NbNi5 (F-43m)

The starting structure is a calculated one from the Alexandria database (agm002377783).

The geometry is from r2SCAN (our DFT code, 500 eV cutoff) under symmetry constraints. Values from PBEsol (our DFT code), the machine-learned potential MACE-MPA-0 and the hybrid HSE06 (our DFT code) follow a separate relaxation.

Computing times, on virtual CPUs of a shared AMD EPYC server
Method | k-points | One run
r2SCAN (our DFT code) | 11×11×11 | 45 s on 1 CPU
r2SCAN (VASP) | 11×11×11 | not given
PBEsol (our DFT code) | 11×11×11 | 27 s on 1 CPU
r2SCAN (our DFT code, second run) | 11×11×11 | 27 s on 1 CPU
HSE06 (our DFT code) | 10×10×10 | 80 s on 8 CPUs
MACE-MPA-0 | n/a | under 1 s on 1 CPU
One run is the wall time to compute the 6-atom cell from scratch, at fixed geometry with those k-points, plus any analysis of its bands, orbitals and charges, which differs between methods.

The properties listed below are for a state with no moment on Ni. HSE06 tends to make a metal's bands too wide and its moments too large, so a GGA is often nearer to measurement. The density of states is a broadened average over interpolated bands, and can be 20% or more from the value at the Fermi level itself.

Method | Formation energy (eV/atom) | Bulk modulus (GPa) | Density of states within 0.4 eV of E_F (states/eV per atom) | Shear modulus (GPa)
r2SCAN | −0.177 | n/a | 0.89 | n/a
PBEsol | −0.224 | 238 | 0.98 | 116
MACE-MPA-0 | −0.185 | 234 | n/a | 106
HSE06 | −0.059 | 231 | 0.47 | 107

At 0 K, PBEsol finds no imaginary vibration at the zone centre.

The crystal is cubic (F-43m). Its primitive cell in fractional coordinates:
a, b, c = 4.617, 4.617, 4.617 Å; α, β, γ = 60°, 60°, 60°
Ni 0.25 0.25 0.25
Ni 0.1269 0.6244 0.6244
Ni 0.6244 0.6244 0.1269
Ni 0.6244 0.6244 0.6244
Ni 0.6244 0.1269 0.6244
Nb 0 0 0